Relaxed structures: Y2PtSi3

One point defect at a time was put into Y2PtSi3: Y vacancy (next to 4 Pt and 8 Si); Pt vacancy. The perfect cell has 24 atoms. Its lattice was held, and the atoms relaxed.

A neutral Y vacancy (next to 4 Pt and 8 Si) in Y2PtSi3 (Fmmm), 24-atom cell, relaxed in r2SCAN:
{"group": "C222", "cell": {"a": 8.247, "b": 14.031, "c": 8.09}, "sites": [["Pt", "8l", 0.2456, 0.4148, 0.2547], ["Si", "8l", 0.2449, 0.0818, 0.755], ["Si", "8l", 0.2449, 0.1662, 0.0012], ["Si", "8l", 0.2495, 0.3333, 0.5064], ["Y", "2b", 0, 0.5, 0], ["Y", "2c", 0, 0.5, 0.5], ["Y", "2d", 0, 0, 0.5], ["Y", "8l", 0.0025, 0.2496, 0.7507]]}

A neutral Y vacancy (next to 4 Pt and 8 Si) in Y2PtSi3 (Fmmm), 24-atom cell, relaxed in PBEsol:
{"group": "C222", "cell": {"a": 8.077, "b": 13.992, "c": 8.067}, "sites": [["Pt", "8l", 0.2481, 0.4151, 0.2538], ["Si", "8l", 0.2426, 0.1664, 0.0011], ["Si", "8l", 0.2427, 0.0819, 0.7549], ["Si", "8l", 0.2494, 0.3333, 0.5059], ["Y", "2b", 0, 0.5, 0], ["Y", "2c", 0, 0.5, 0.5], ["Y", "2d", 0, 0, 0.5], ["Y", "8l", 0.0025, 0.251, 0.7494]]}

A neutral Pt vacancy in Y2PtSi3 (Fmmm), 24-atom cell, relaxed in r2SCAN:
23
Lattice="-8.0904 0 0 0 -4.1234 -7.0155 0 -4.1234 7.0155" pbc="T T T"
Si -6.054 -4.123 -5.876
Si -2.037 -4.123 -5.876
Pt -4.045 -4.123 -4.654
Si 0 -4.123 -4.692
Si -4.045 -4.123 -2.322
Pt 0 -4.123 -2.334
Si -6.067 -4.123 -1.158
Si -2.023 -4.123 -1.158
Y 0 -6.24 -0.01
Y -4.045 -6.145 0.019
Y -4.045 -2.102 0.019
Y 0 -2.007 -0.01
Si -6.05 -4.123 1.178
Si -2.041 -4.123 1.178
Pt 0 -4.123 2.329
Si -4.045 -4.123 2.429
Y -6.094 -6.174 3.504
Y -1.996 -6.174 3.504
Y -6.094 -2.073 3.504
Y -1.996 -2.073 3.504
Si 0 -4.123 4.707
Si -5.96 -4.123 5.786
Si -2.131 -4.123 5.786

A neutral Pt vacancy in Y2PtSi3 (Fmmm), 24-atom cell, relaxed in PBEsol:
23
Lattice="-8.067 0 0 0 -4.0387 -6.9961 0 -4.0387 6.9961" pbc="T T T"
Si -6.037 -4.039 -5.871
Si -2.03 -4.039 -5.871
Si 0 -4.039 -4.682
Pt -4.033 -4.039 -4.645
Si -4.033 -4.039 -2.317
Pt 0 -4.039 -2.329
Si -6.05 -4.039 -1.15
Si -2.017 -4.039 -1.15
Y 0 -6.111 -0.01
Y -4.033 -6.016 0.019
Y -4.033 -2.062 0.019
Y 0 -1.966 -0.01
Si -6.026 -4.039 1.183
Si -2.041 -4.039 1.183
Pt 0 -4.039 2.325
Si -4.033 -4.039 2.464
Y -6.071 -6.05 3.494
Y -1.996 -6.05 3.494
Y -6.071 -2.028 3.494
Y -1.996 -2.028 3.494
Si 0 -4.039 4.699
Si -5.915 -4.039 5.75
Si -2.152 -4.039 5.75
